Ba3PdMnO6 (R-3c)

The starting structure is that of Sr3CdPtO6 (R-3c), with Cd replaced by Mn, Sr replaced by Ba, and Pt replaced by Pd.

VASP relaxed the atoms and the lattice in PBE+U, with PBE PAW potentials (O, Mn_pv, Pd, Ba_sv_GW), a 520 eV cutoff, Gaussian smearing of 0.05 eV, U = 3.9 eV on Mn d and 3×3×3 k-points along the computed cell's own vectors. r2SCAN was run once at that geometry, with no U, from the same starting spins. The spins are collinear and spin–orbit coupling is left out, so no moment has an orbital part. An atom's moment is the part within a sphere round it, so the atoms' moments needn't add up to the cell's. In a test, such moments on V to Ni lay typically 0.2 to 0.4 μB from measured ordered moments. In a test, a search of spin orders like the one below ended with antiparallel spins for three in four known antiferromagnets, and with parallel ones for seven in eight ferromagnets.

Computing times, on virtual CPUs of a shared server
Method | k-points | Work | Runs | Total CPU time
PBE+U (VASP) | 3×3×3 | 1 cell of 22 atoms, relaxed | 4 | 41 min
r2SCAN (VASP) | 3×3×3 | 1 cell of 22 atoms, fixed geometry | 1 | 27 min
A total includes any relaxation, mostly from another method's geometry, and further runs for band edges, spin states, other properties or references, whose cells and meshes can differ.

The PBE+U formation energy is against the pure elements, each relaxed by the same method but with no U on Mn. It includes the fitted corrections of Wang et al. (2021) that the Materials Project uses: −0.687 eV for each O and −1.668 eV for each Mn. In a test on known compounds, such values lay typically 0.05 eV per atom from measured enthalpies, and over 0.18 in one case of ten. It doesn't show whether the crystal is stable against other compounds.

The crystal is trigonal, R-3c (No. 167, hexagonal axes), with a = 10.214 Å, c = 11.602 Å. These and the sites are of the conventional cell, and the computed one has 22 atoms.

Element | Site | Position | Spin moment in PBE+U (μB) | Spin moment in r2SCAN (μB)
O | 36f | 0.1652, 0.0168, 0.1112 | 0.02 | 0.04
Mn | 6a | 0, 0, 1/4 | 4.59 | 4.49
Pd | 6b | 0, 0, 0 | 0.01 | 0.00
Ba | 18e | 0, 0.3619, 1/4 | 0.00 | 0.00

Net spin moment of the 22-atom cell: PBE+U gives 10.00 μB, r2SCAN gives 10.00 μB
Formation energy: PBE+U gives −2.374 eV/atom
Volume: PBE+U gives 15.88 Å³ per atom

In PBE+U the state given has parallel spins, and a gap at the computed k-points. Its spins started with sizes of 5 μB on Mn. The crystal was first relaxed from a start with parallel spins, and one other pattern of signs was then tried at that geometry. The first state is the one given. The other had antiparallel spins that cancel, and lay within 1 meV per atom of Mn of it, above or below. So small a difference leaves the true order open. The relaxation kept the symmetry of the atoms and their starting spins. Any distortions of under 0.02 Å were then averaged out.